Relaxed structures: NiZn

The crystal structure of NiZn was changed from P4/mmm to CsCl type or C2/m. The composition was held, and the atoms and the lattice relaxed within each structure's symmetry.

NiZn (R-3m), relaxed in PBEsol (VASP):
{"group": "R-3m", "cell": {"a": 2.596, "c": 11.972}, "sites": [["Ni", "3a", 0, 0, 0], ["Zn", "3b", 0, 0, 0.5]]}
